Computed properties of TaNb5Se24I2 (Cccm)

This crystal was modelled from Nb3Se12I (P4/mnc) by replacing 16.7% of the Nb by Ta in an ordered pattern.

Method
We optimised the atoms and lattice with plane-wave PBEsol in our DFT code, keeping the symmetry. We then ran G0W0@r2SCAN (VASP) on the result. For comparison we relaxed it with the machine-learned potential PET-OMat-S.

Computing times, on virtual CPUs of a shared AMD EPYC server
Method | k-points | One run
PBEsol (our DFT code) | 3×3×1 | 77 s on 12 CPUs
MVS (VASP) | 3×3×1 | not given
r2SCAN (our DFT code) | 3×3×1 | 26 s on 16 CPUs
HSE06 (VASP) | 1×1×1 | not given
G0W0@r2SCAN (VASP) | 1×1×1 | not given
PET-OMat-S | n/a | 1 s on 1 CPU
One run is the wall time to compute the 64-atom cell from scratch, at fixed geometry with those k-points, plus any analysis of its bands, orbitals and charges, which differs between methods.

The G0W0@r2SCAN gap is rough, as its basis and k-mesh aren't fully converged. Spin-orbit coupling is left out of the properties listed below, though the crystal holds I. The formation energy's elemental references include the I2 molecule. A review of the runs doubts the band gap, as the cell's symmetry or starting geometry may have kept it from a lower structure.

Structure
data_TaNb5Se24I2
_symmetry_space_group_name_H-M 'Cccm'
_symmetry_Int_Tables_number 66
_cell_length_a 13.288
_cell_length_b 13.299
_cell_length_c 19.04
_cell_angle_alpha 90
_cell_angle_beta 90
_cell_angle_gamma 90
loop_
_atom_site_label
_atom_site_fract_x
_atom_site_fract_y
_atom_site_fract_z
Se1 0.367 0.0825 0.3287
Se2 0.0825 0.1325 0.3286
Se3 0.3443 0.0462 0
Se4 0.1573 0.0317 0.1605
Se5 0.0309 0.3427 0.1605
Se6 0.1033 0.6233 0
Se7 0.376 0.6029 0
Se8 0.0454 0.156 0
Ta1 0 0 0.25
Nb1 0 0.5 0.25
Nb2 0 0.5 0.0793
Nb3 0 0 0.079
I1 0.25 0.25 0.128

Properties
Band gap (eV): PBEsol gives 0.16, G0W0@r2SCAN gives 0.52
Formation energy (eV/atom): PBEsol gives −0.596, PET-OMat-S gives −0.569
Volume per atom (Å³): PBEsol gives 26.29, PET-OMat-S gives 29.45
Bulk modulus (GPa): PBEsol gives 22, PET-OMat-S gives 14

The PBEsol gap is so narrow that the bands may be crossed or inverted.

Stability
At 0 K, PBEsol finds it unstable, with imaginary vibration at the zone centre (down to 79i cm⁻¹).